GdAu3Al7 (R-3c)

The starting structure is Materials Project mp-22711.

VASP relaxed the atoms and the lattice in PBE+U, with PBE PAW potentials (Al, Gd, Au), a 520 eV cutoff, Gaussian smearing of 0.1 eV, U = 6 eV on Gd f and 4×4×4 k-points along the computed cell's own vectors. The spins are collinear and spin–orbit coupling is left out, so no moment has an orbital part. An atom's moment is the part within a sphere round it, so the atoms' moments needn't add up to the cell's. In a test, a search of spin orders like the one below ended with antiparallel spins for three in four known antiferromagnets, and with parallel ones for seven in eight ferromagnets.

Computing times, on virtual CPUs of a shared server
Method | k-points | Work | Runs | Total CPU time
PBE+U (VASP) | 4×4×4 | 1 cell of 22 atoms, relaxed | 5 | 3.3 h
A total includes any relaxation, mostly from another method's geometry, and further runs for band edges, spin states, other properties or references, whose cells and meshes can differ.

The PBE+U formation energy is against the pure elements, each relaxed by the same method, and has no fitted corrections. In a test on known compounds, such values lay typically 0.05 eV per atom from measured enthalpies, and over 0.18 in one case of ten. It doesn't show whether the crystal is stable against other compounds.

Net spin moment of the 22-atom cell: PBE+U gives 0.00 μB
Formation energy: PBE+U gives −0.521 eV/atom
Volume: PBE+U gives 18.28 Å³ per atom

In PBE+U the state given has antiparallel spins that cancel, and no gap or one of under 0.1 eV. Its spins started with sizes of 7 μB on Gd. The crystal was first relaxed from a start with parallel spins, and one other pattern of signs was then tried at that geometry. That lay 1 meV per atom of Gd below the first state, so it was relaxed in its turn and is the one given. The first had parallel spins, with a net moment of 14.12 μB for this cell. So small a difference leaves the true order open. The relaxation kept the symmetry of the atoms and their starting spins. Any distortions of under 0.02 Å were then averaged out.

The crystal is trigonal (R-3c). Its 22-atom cell in fractional coordinates:
a, b, c = 8.466, 8.466, 8.466 Å; α, β, γ = 57.27°, 57.27°, 57.27°
Al 0.6676 0.8525 0.0698
Al 0.8525 0.0698 0.6676
Al 0.0698 0.6676 0.8525
Al 0.6475 0.8324 0.4302
Al 0.8324 0.4302 0.6475
Al 0.4302 0.6475 0.8324
Al 0.3324 0.1475 0.9302
Al 0.1475 0.9302 0.3324
Al 0.25 0.25 0.25
Al 0.75 0.75 0.75
Al 0.5698 0.3525 0.1676
Al 0.1676 0.5698 0.3525
Al 0.3525 0.1676 0.5698
Al 0.9302 0.3324 0.1475
Gd 0 0 0
Gd 0.5 0.5 0.5
Au 0.0727 0.4273 0.75
Au 0.4273 0.75 0.0727
Au 0.75 0.0727 0.4273
Au 0.9273 0.5727 0.25
Au 0.5727 0.25 0.9273
Au 0.25 0.9273 0.5727

Spin moments in μB, in the same order of atoms:
PBE+U: 0.00 0.00 0.00 0.00 0.00 0.00 0.00 0.00 0.00 0.00 0.00 0.00 0.00 0.00 6.92 −6.92 0.00 0.00 0.00 0.00 0.00 0.00

The measured lattice constant a is 8.0384 Å at 295 K (Latturner et al., 2003; one of 2 reports), while PBE+U gives 8.114 Å. The measured lattice constant c is 20.947 Å at 295 K (Latturner et al., 2003; one of 2 reports), while PBE+U gives 21.156 Å.